Relaxed structures: Li4TaBiV2O12

Biaxial strain was applied to Li4TaBiV2O12 in the (0001) plane. Positive strain is tensile. The atoms and the rest of the lattice relaxed, so that the only stress is the imposed one.

Li4TaBiV2O12 (R3), +0.8% biaxial strain in the (0001) plane, relaxed in PBEsol:
{"group": "R3", "cell": {"a": 5.125, "c": 27.014}, "sites": [["Bi", "3a", 0, 0, 0.2484], ["Li", "3a", 0, 0, 0.1048], ["Li", "3a", 0, 0, 0.3645], ["Li", "3a", 0, 0, 0.6043], ["Li", "3a", 0, 0, 0.8602], ["O", "9b", 0.0042, 0.2895, 0.5509], ["O", "9b", 0.0077, 0.6162, 0.1353], ["O", "9b", 0.0105, 0.6268, 0.6378], ["O", "9b", 0.058, 0.3498, 0.7181], ["Ta", "3a", 0, 0, 0.7501], ["V", "3a", 0, 0, 0.4982], ["V", "3a", 0, 0, 0.9997]]}

Li4TaBiV2O12 (R3), +1.6% biaxial strain in the (0001) plane, relaxed in PBEsol:
{"group": "R3", "cell": {"a": 5.166, "c": 26.905}, "sites": [["Bi", "3a", 0, 0, 0.2483], ["Li", "3a", 0, 0, 0.1046], ["Li", "3a", 0, 0, 0.3652], ["Li", "3a", 0, 0, 0.6042], ["Li", "3a", 0, 0, 0.8612], ["O", "9b", 0.0013, 0.2874, 0.5509], ["O", "9b", 0.0085, 0.6134, 0.1351], ["O", "9b", 0.0114, 0.6242, 0.6377], ["O", "9b", 0.0605, 0.349, 0.7181], ["Ta", "3a", 0, 0, 0.75], ["V", "3a", 0, 0, 0.4979], ["V", "3a", 0, 0, 0.9994]]}

Li4TaBiV2O12 (R3), +2.4% biaxial strain in the (0001) plane, relaxed in PBEsol:
{"group": "R3", "cell": {"a": 5.207, "c": 26.8}, "sites": [["Bi", "3a", 0, 0, 0.7518], ["Li", "3a", 0, 0, 0.1377], ["Li", "3a", 0, 0, 0.3959], ["Li", "3a", 0, 0, 0.634], ["Li", "3a", 0, 0, 0.8957], ["O", "9b", 0.0016, 0.2869, 0.4491], ["O", "9b", 0.0149, 0.3965, 0.6152], ["O", "9b", 0.0574, 0.7118, 0.6957], ["O", "9b", 0.0655, 0.7227, 0.1983], ["Ta", "3a", 0, 0, 0.2501], ["V", "3a", 0, 0, 0.0007], ["V", "3a", 0, 0, 0.5023]]}

Li4TaBiV2O12 (R3), +2.4% biaxial strain in the (0001) plane, other dimensions held, relaxed in PBEsol:
{"group": "R3", "cell": {"a": 5.207, "c": 27.13}, "sites": [["Bi", "3a", 0, 0, 0.7517], ["Li", "3a", 0, 0, 0.1381], ["Li", "3a", 0, 0, 0.3968], ["Li", "3a", 0, 0, 0.6345], ["Li", "3a", 0, 0, 0.8964], ["O", "9b", 0.0021, 0.2872, 0.449], ["O", "9b", 0.0144, 0.397, 0.615], ["O", "9b", 0.0589, 0.7133, 0.6955], ["O", "9b", 0.0675, 0.7248, 0.1982], ["Ta", "3a", 0, 0, 0.2501], ["V", "3a", 0, 0, 0.0007], ["V", "3a", 0, 0, 0.5024]]}
